Relaxed structures: CsHg2TlTe4

In CsHg2TlTe4, a fraction x of the Te atoms was replaced by Se. Every composition used one cell of 8 atoms with 4 of these sites, and the atoms and the lattice relaxed.

CsHg2TlTe4 (I222), relaxed in PBEsol+D3(BJ) (GPAW) (doubtful: it relaxed to a cell whose proportions differ from the given one's by over 8%):
{"group": "I222", "cell": {"a": 7.279, "b": 8.732, "c": 8.909}, "sites": [["Cs", "2a", 0, 0, 0], ["Hg", "4j", 0, 0.5, 0.1802], ["Te", "8k", 0.2221, 0.1964, 0.3223], ["Tl", "2c", 0, 0, 0.5]]}

CsHg2TlTe4 (I222), relaxed in LAK (VASP):
{"group": "I222", "cell": {"a": 7.591, "b": 9.402, "c": 10.017}, "sites": [["Cs", "2a", 0, 0, 0], ["Hg", "4j", 0, 0.5, 0.1754], ["Te", "8k", 0.223, 0.1803, 0.3288], ["Tl", "2c", 0, 0, 0.5]]}

CsHg2TlTe3Se (P1), relaxed in PBEsol (VASP):
8
Lattice="-3.6815 4.4149 4.7235 3.6203 -4.4843 4.7429 3.6155 4.4322 -4.7873" pbc="T T T"
Te 1.89 2.818 -1.697
Cs -0.044 8.769 -0.04
Hg 0.044 4.321 1.622
Te 2.043 6.066 1.648
Hg 3.517 0.082 3.081
Se 1.541 1.596 3.108
Tl 0.019 0.018 4.672
Te 1.556 -1.768 6.312

CsHg2TlTe2Se2 (C2), relaxed in PBEsol (VASP):
{"group": "C2", "cell": {"a": 11.128, "b": 9.411, "c": 7.133, "beta": 127.84}, "sites": [["Cs", "2a", 0, 0.9952, 0], ["Hg", "2b", 0, 0.3242, 0.5], ["Hg", "2b", 0, 0.6701, 0.5], ["Se", "4c", 0.174, 0.6713, 0.941], ["Te", "4c", 0.1933, 0.3285, 0.4012], ["Tl", "2a", 0, 0.5109, 0]]}

CsHg2TlTe2Se2 (C2), relaxed in PBEsol+D3(BJ) (GPAW):
{"group": "C2", "cell": {"a": 10.944, "b": 8.841, "c": 7.081, "beta": 129.0}, "sites": [["Cs", "2a", 0, 0.9969, 0], ["Hg", "2b", 0, 0.3124, 0.5], ["Hg", "2b", 0, 0.6738, 0.5], ["Se", "4c", 0.1841, 0.6759, 0.9532], ["Te", "4c", 0.2002, 0.3259, 0.4115], ["Tl", "2a", 0, 0.5134, 0]]}

CsHg2TlTe2Se2 (C2), relaxed in LAK (VASP):
{"group": "C2", "cell": {"a": 11.603, "b": 9.797, "c": 7.336, "beta": 128.02}, "sites": [["Cs", "2a", 0, 0.9967, 0], ["Hg", "2b", 0, 0.3189, 0.5], ["Hg", "2b", 0, 0.6723, 0.5], ["Se", "4c", 0.1663, 0.6706, 0.9357], ["Te", "4c", 0.1871, 0.3305, 0.4003], ["Tl", "2a", 0, 0.51, 0]]}

CsHg2TlTeSe3 (P1), relaxed in PBEsol (VASP):
8
Lattice="-3.5122 4.2812 4.6075 3.6029 -4.3424 4.7304 3.4264 4.2744 -4.6637" pbc="T T T"
Se 1.927 2.748 -1.643
Cs 0.012 0.062 0.021
Hg -0.13 4.184 1.616
Te 1.902 5.864 1.625
Hg 3.626 -0.002 3.087
Se 1.653 1.499 3.115
Tl 0.091 -0.071 4.623
Se 1.516 -1.676 6.248

CsHg2TlSe4 (I222), relaxed in PBEsol (VASP):
{"group": "I222", "cell": {"a": 6.923, "b": 8.382, "c": 9.231}, "sites": [["Cs", "2a", 0, 0, 0], ["Hg", "4j", 0, 0.5, 0.1763], ["Se", "8k", 0.2198, 0.1831, 0.3286], ["Tl", "2c", 0, 0, 0.5]]}

CsHg2TlSe4 (I222), relaxed in PBEsol+D3(BJ) (GPAW):
{"group": "I222", "cell": {"a": 6.888, "b": 8.14, "c": 8.718}, "sites": [["Cs", "2a", 0, 0, 0], ["Hg", "4j", 0, 0.5, 0.1832], ["Se", "8k", 0.22, 0.1908, 0.3253], ["Tl", "2c", 0, 0, 0.5]]}

CsHg2TlSe4 (I222), relaxed in LAK (VASP):
{"group": "I222", "cell": {"a": 7.113, "b": 8.688, "c": 9.525}, "sites": [["Cs", "2a", 0, 0, 0], ["Hg", "4j", 0, 0.5, 0.1793], ["Se", "8k", 0.2217, 0.1766, 0.3302], ["Tl", "2c", 0, 0, 0.5]]}
